Monoclinic Na2CoMnO4 from first principles

The starting structure is that of Li2VCrO4 (P2/c), with Cr replaced by Co, Li replaced by Na, and V replaced by Mn.

VASP relaxed the atoms and the lattice in PBE+U, with PBE PAW potentials (O, Na_pv, Mn_pv, Co), a 520 eV cutoff, Gaussian smearing of 0.05 eV, U = 3.9 eV on Mn d, U = 3.32 eV on Co d and 4×4×5 k-points along the computed cell's own vectors. r2SCAN was run once at that geometry, with no U, from the same starting spins. The spins are collinear and spin–orbit coupling is left out, so no moment has an orbital part. An atom's moment is the part within a sphere round it, so the atoms' moments needn't add up to the cell's. In a test, such moments on V to Ni lay typically 0.2 to 0.4 μB from measured ordered moments. In a test, a search of spin orders like the one below ended with antiparallel spins for three in four known antiferromagnets, and with parallel ones for seven in eight ferromagnets.

Computing times, on virtual CPUs of a shared Intel Xeon server
Method | k-points | Work | Runs | Total CPU time
PBE+U (VASP) | 4×4×5 | 1 cell of 16 atoms, relaxed | 22 | 4.8 h
r2SCAN (VASP) | 4×4×5 | 1 cell of 16 atoms, fixed geometry | 1 | 4.4 h
A total includes any relaxation, mostly from another method's geometry, and further runs for band edges, spin states, other properties or references, whose cells and meshes can differ.

The PBE+U formation energy is against the pure elements, each relaxed by the same method but with no U on Mn or Co. It includes the fitted corrections of Wang et al. (2021) that the Materials Project uses: −0.687 eV for each O, −1.668 eV for each Mn and −1.638 eV for each Co. In a test on known compounds, such values lay typically 0.05 eV per atom from measured enthalpies, and over 0.18 in one case of ten. It doesn't show whether the crystal is stable against other compounds.

The crystal is monoclinic (P2/c). Its 16-atom cell in POSCAR format:
Na2CoMnO4
1.0
5.6454 0 0.1253
0 6.1157 0
-1.7207 0 4.9035
O Na Mn Co
8 4 2 2
Direct
0.6945 0.1107 0.4952
0.7028 0.6476 0.4708
0.2972 0.3524 0.5292
0.7028 0.3524 0.9708
0.3055 0.8893 0.5048
0.3055 0.1107 0.0048
0.6945 0.8893 0.9952
0.2972 0.6476 0.0292
0 0.1258 0.25
0 0.6202 0.25
0 0.3798 0.75
0 0.8742 0.75
0.5 0.8752 0.25
0.5 0.1248 0.75
0.5 0.3817 0.25
0.5 0.6183 0.75

Spin moments in μB, in the same order of atoms:
PBE+U: 0.03 0.04 0.12 0.12 0.04 0.03 0.04 0.04 0.00 0.00 0.00 0.00 3.18 −3.18 2.70 2.71
r2SCAN: 0.04 0.10 0.12 0.12 0.05 0.04 0.05 0.10 0.00 0.00 0.00 0.00 2.91 −2.99 2.68 2.68

Net spin moment of the 16-atom cell: PBE+U gives 6.00 μB, r2SCAN gives 6.00 μB
Formation energy: PBE+U gives −1.780 eV/atom
Volume: PBE+U gives 10.66 Å³ per atom

In PBE+U the state given has antiparallel spins that don't cancel, and a gap at the computed k-points. Its spins started with sizes of 5 μB on Mn and 4 μB on Co. The crystal was first relaxed from a start with parallel spins, and two other patterns of signs were then tried at that geometry. The lower lay 2 meV per atom of Co or Mn below the first state, so it was relaxed in its turn and is the one given. The first had parallel spins, with a net moment of 12.00 μB for this cell. So small a difference leaves the true order open. The same was done from low starting moments on Co, which ended 13 meV per atom higher, with no moment on Co. The relaxation kept the symmetry of the atoms and their starting spins. Any distortions of under 0.02 Å were then averaged out.